Relaxed structures: SrZn2Sb2

A uniaxial stress strained SrZn2Sb2 along [11-20]. Positive strain is tensile. The atoms and the rest of the lattice relaxed, so that the only stress is the imposed one.

SrZn2Sb2 (P-3m1), relaxed in RPBE (SIESTA):
{"group": "P-3m1", "cell": {"a": 4.655, "c": 7.833}, "sites": [["Sb", "2d", "1/3", "2/3", 0.2662], ["Sr", "1a", 0, 0, 0], ["Zn", "2d", "1/3", "2/3", 0.6296]]}

SrZn2Sb2 (P-3m1), -3% uniaxial strain along [11-20], relaxed in r2SCAN (VASP):
{"group": "C2/m", "cell": {"a": 7.869, "b": 4.376, "c": 7.792, "beta": 90.65}, "sites": [["Sb", "4i", 0.1676, 0.5, 0.7282], ["Sr", "2a", 0, 0, 0], ["Zn", "4i", 0.1635, 0.5, 0.3685]]}

SrZn2Sb2 (P-3m1), -3% uniaxial strain along [11-20], relaxed in PBEsol (VASP):
{"group": "C2/m", "cell": {"a": 7.831, "b": 4.346, "c": 7.679, "beta": 91.79}, "sites": [["Sb", "4i", 0.1615, 0.5, 0.7297], ["Sr", "2a", 0, 0, 0], ["Zn", "4i", 0.1705, 0.5, 0.3688]]}

SrZn2Sb2 (P-3m1), -3% uniaxial strain along [11-20], relaxed in RPBE (SIESTA):
{"group": "C2/m", "cell": {"a": 8.114, "b": 4.515, "c": 7.897, "beta": 90.52}, "sites": [["Sb", "4i", 0.1684, 0.5, 0.7339], ["Sr", "2a", 0, 0, 0], ["Zn", "4i", 0.1628, 0.5, 0.3739]]}

SrZn2Sb2 (P-3m1), -1.5% uniaxial strain along [11-20], relaxed in r2SCAN (VASP):
{"group": "C2/m", "cell": {"a": 7.839, "b": 4.443, "c": 7.764, "beta": 90.96}, "sites": [["Sb", "4i", 0.1626, 0.5, 0.7282], ["Sr", "2a", 0, 0, 0], ["Zn", "4i", 0.1707, 0.5, 0.3674]]}

SrZn2Sb2 (P-3m1), -1.5% uniaxial strain along [11-20], relaxed in PBEsol (VASP):
{"group": "C2/m", "cell": {"a": 7.793, "b": 4.414, "c": 7.642, "beta": 90.72}, "sites": [["Sb", "4i", 0.165, 0.5, 0.73], ["Sr", "2a", 0, 0, 0], ["Zn", "4i", 0.1675, 0.5, 0.367]]}

SrZn2Sb2 (P-3m1), -1.5% uniaxial strain along [11-20], relaxed in RPBE (SIESTA):
{"group": "C2/m", "cell": {"a": 8.086, "b": 4.585, "c": 7.864, "beta": 90.62}, "sites": [["Sb", "4i", 0.1649, 0.5, 0.7338], ["Sr", "2a", 0, 0, 0], ["Zn", "4i", 0.1684, 0.5, 0.372]]}

SrZn2Sb2 (P-3m1), +1.5% uniaxial strain along [11-20], relaxed in r2SCAN (VASP):
{"group": "C2/m", "cell": {"a": 7.786, "b": 4.579, "c": 7.71, "beta": 90.04}, "sites": [["Sb", "4i", 0.164, 0.5, 0.7281], ["Sr", "2a", 0, 0, 0], ["Zn", "4i", 0.1708, 0.5, 0.3665]]}

SrZn2Sb2 (P-3m1), +1.5% uniaxial strain along [11-20], relaxed in PBEsol (VASP):
{"group": "C2/m", "cell": {"a": 7.73, "b": 4.548, "c": 7.574, "beta": 91.05}, "sites": [["Sb", "4i", 0.1707, 0.5, 0.2702], ["Sr", "2a", 0, 0, 0], ["Zn", "4i", 0.1628, 0.5, 0.6363]]}

SrZn2Sb2 (P-3m1), +1.5% uniaxial strain along [11-20], relaxed in RPBE (SIESTA):
{"group": "C2/m", "cell": {"a": 8.035, "b": 4.724, "c": 7.803, "beta": 90.23}, "sites": [["Sb", "4i", 0.1659, 0.5, 0.2661], ["Sr", "2a", 0, 0, 0], ["Zn", "4i", 0.1681, 0.5, 0.63]]}

SrZn2Sb2 (P-3m1), +3% uniaxial strain along [11-20], relaxed in r2SCAN (VASP):
{"group": "C2/m", "cell": {"a": 7.757, "b": 4.646, "c": 7.679, "beta": 90.62}, "sites": [["Sb", "4i", 0.1661, 0.5, 0.2718], ["Sr", "2a", 0, 0, 0], ["Zn", "4i", 0.1689, 0.5, 0.634]]}

SrZn2Sb2 (P-3m1), +3% uniaxial strain along [11-20], relaxed in PBEsol (VASP):
{"group": "C2/m", "cell": {"a": 7.682, "b": 4.615, "c": 7.549, "beta": 93.03}, "sites": [["Sb", "4i", 0.1808, 0.5, 0.2713], ["Sr", "2a", 0, 0, 0], ["Zn", "4i", 0.1521, 0.5, 0.6358]]}

SrZn2Sb2 (P-3m1), +3% uniaxial strain along [11-20], relaxed in RPBE (SIESTA):
{"group": "C2/m", "cell": {"a": 8.014, "b": 4.794, "c": 7.77, "beta": 90.71}, "sites": [["Sb", "4i", 0.167, 0.5, 0.2665], ["Sr", "2a", 0, 0, 0], ["Zn", "4i", 0.1676, 0.5, 0.632]]}

SrZn2Sb2 (P-3m1), +3% uniaxial strain along [11-20], other dimensions held, relaxed in r2SCAN (VASP):
{"group": "C2/m", "cell": {"a": 7.813, "b": 4.646, "c": 7.736, "beta": 90.0}, "sites": [["Sb", "4i", 0.1643, 0.5, 0.7276], ["Sr", "2a", 0, 0, 0], ["Zn", "4i", 0.1707, 0.5, 0.3664]]}

SrZn2Sb2 (P-3m1), +3% uniaxial strain along [11-20], other dimensions held, relaxed in PBEsol (VASP):
{"group": "C2/m", "cell": {"a": 7.761, "b": 4.615, "c": 7.609, "beta": 90.0}, "sites": [["Sb", "4i", 0.1638, 0.5, 0.7289], ["Sr", "2a", 0, 0, 0], ["Zn", "4i", 0.1716, 0.5, 0.3635]]}

SrZn2Sb2 (P-3m1), +3% uniaxial strain along [11-20], other dimensions held, relaxed in RPBE (SIESTA):
{"group": "C2/m", "cell": {"a": 8.062, "b": 4.794, "c": 7.834, "beta": 90.0}, "sites": [["Sb", "4i", 0.1646, 0.5, 0.7329], ["Sr", "2a", 0, 0, 0], ["Zn", "4i", 0.1706, 0.5, 0.369]]}
